Crystal record: Nd5CoBi9 (P4/n)

The starting structure is that of Zr5NiSb9 (P4/n), with Zr replaced by Nd, Ni replaced by Co, and Sb replaced by Bi.

VASP relaxed the atoms and the lattice in PBE, with PBE PAW potentials (Co, Nd_3, Bi), a 520 eV cutoff, Gaussian smearing of 0.1 eV and 3×3×3 k-points along the computed cell's own vectors. The spins are collinear and spin–orbit coupling is left out, so no moment has an orbital part. An atom's moment is the part within a sphere round it, so the atoms' moments needn't add up to the cell's. In a test, such moments on V to Ni lay typically 0.2 to 0.4 μB from measured ordered moments. In a test, a search of spin orders like the one below ended with antiparallel spins for three in four known antiferromagnets, and with parallel ones for seven in eight ferromagnets.

Computing times, on virtual CPUs of a shared Intel Xeon server
Method | k-points | Work | Runs | Total CPU time
PBE (VASP) | 3×3×3 | 1 cell of 30 atoms, relaxed | 4 | 3.7 h
A total includes any relaxation, mostly from another method's geometry, and further runs for band edges, spin states, other properties or references, whose cells and meshes can differ.

A machine-learned potential finds that the relaxed structure, once disturbed, distorts and gains about 11 meV per atom or more. The 4f electrons of Nd are frozen in the core, as in Nd³⁺, so no computed moment includes theirs. By Hund's rules the free ion has 3.27 μB, from spin and orbit together, and a crystal's field can lower that. The PBE formation energy is against the pure elements, each relaxed by the same method, and has no fitted corrections. In a test on known compounds, such values lay typically 0.05 eV per atom from measured enthalpies, and over 0.18 in one case of ten. It doesn't show whether the crystal is stable against other compounds.

The crystal is tetragonal (P4/n). Its 30-atom cell in fractional coordinates:
a, b, c = 10.224, 10.224, 8.963 Å; α, β, γ = 90°, 90°, 90°
Co 0.5 0.5 0
Co 0 0 0
Nd 0.5 0 0.2824
Nd 0 0.5 0.7176
Nd 0.2946 0.5997 0.3039
Nd 0.7054 0.4003 0.3039
Nd 0.7946 0.0997 0.6961
Nd 0.2054 0.9003 0.6961
Nd 0.4003 0.2946 0.6961
Nd 0.5997 0.7054 0.6961
Nd 0.9003 0.7946 0.3039
Nd 0.0997 0.2054 0.3039
Bi 0.7536 0.588 0.0003
Bi 0.2464 0.412 0.0003
Bi 0.2536 0.088 0.9997
Bi 0.7464 0.912 0.9997
Bi 0.412 0.7536 0.9997
Bi 0.588 0.2464 0.9997
Bi 0.912 0.2536 0.0003
Bi 0.088 0.7464 0.0003
Bi 0 0.5 0.3544
Bi 0.5 0 0.6456
Bi 0.1972 0.9041 0.3252
Bi 0.8028 0.0959 0.3252
Bi 0.6972 0.4041 0.6748
Bi 0.3028 0.5959 0.6748
Bi 0.0959 0.1972 0.6748
Bi 0.9041 0.8028 0.6748
Bi 0.5959 0.6972 0.3252
Bi 0.4041 0.3028 0.3252

Spin moments in μB, without the 4f electrons of Nd, in the same order of atoms:
PBE: 1.29 1.29 0.02 0.02 0.00 0.00 0.00 0.00 0.00 0.00 0.00 0.00 −0.02 −0.02 −0.02 −0.02 −0.02 −0.02 −0.02 −0.02 0.01 0.01 0.01 0.01 0.01 0.01 0.01 0.01 0.01 0.01

Net spin moment of the 30-atom cell, without the 4f electrons of Nd: PBE gives 2.66 μB
Formation energy: PBE gives −0.483 eV/atom
Volume: PBE gives 31.23 Å³ per atom

In PBE the state given has parallel spins, and no gap or one of under 0.1 eV. Its spins started with sizes of 2.5 μB on Co. The crystal was first relaxed from a start with parallel spins, and one other pattern of signs was then tried at that geometry. The first state is the one given. The other had antiparallel spins that cancel, and lay 12 meV per atom of Co above it. An order that wasn't tried may lie lower. The relaxation kept the symmetry of the atoms and their starting spins. Any distortions of under 0.02 Å were then averaged out.